Crystal record: AuCuSn2 (C2/m)

The starting structure is that of AuSn (P6_3/mmc), with 1/2 of the Au replaced by Cu in one ordered arrangement.

How was it computed?
Structure relaxed by PBE in the program VASP. Relaxed separately: the machine-learned potential PET-OMAD-S and SCAN (VASP).

Computing times, on virtual CPUs of a shared server
Method | k-points | Work | Runs | Total CPU time
PBE (VASP) | 7×6×7 | 5 cells of 12 atoms, relaxed | 26 | 12 h
SCAN (VASP) | 7×6×7 | 2 cells of 12 atoms, relaxed | 25 | 24 h
PET-OMAD-S | n/a | 5 cells of 12 atoms, relaxed, some with phonons and elastic constants | 109 | 1.1 min
This crystal was computed as one of a series. A total includes any relaxation, mostly from another method's geometry, and further runs for band edges, spin states, other properties or references, whose cells and meshes can differ.

The density of states is a broadened average over interpolated bands, and can be 20% or more from the value at the Fermi level itself. The k-mesh alone can make changes of about 3% in the density of states, so its trend here is hardly resolved.

Where are the atoms?
data_AuCuSn2
_symmetry_space_group_name_H-M 'C2/m'
_symmetry_Int_Tables_number 12
_cell_length_a 22.554
_cell_length_b 4.3
_cell_length_c 5.344
_cell_angle_alpha 90
_cell_angle_beta 90.01
_cell_angle_gamma 90
loop_
_atom_site_label
_atom_site_fract_x
_atom_site_fract_y
_atom_site_fract_z
Cu1 0.1647 0 0.0013
Cu2 0 0.5 0.5
Sn1 0.7222 0 0.2234
Sn2 0.3885 0 0.2402
Sn3 0.0554 0 0.2666
Au1 0.1692 0 0.5008
Au2 0 0.5 0

What is known of its stability?
At 0 K, PET-OMAD-S finds no imaginary vibration in a supercell of 48 atoms.

What does the calculation predict?
Method | Formation energy (eV/atom) | Volume per atom (Å³) | Bulk modulus (GPa) | Density of states within 0.4 eV of E_F (states/eV per atom)
PBE | −0.112 | 21.60 | n/a | 0.37
PET-OMAD-S | −0.139 | 20.37 | 85 | n/a
SCAN | n/a | 20.18 | n/a | 0.32

It has no band gap in PBE.

What has been measured?
A sample of this composition has been made, with a cell that fits P-3m1 (Lange et al., 2006).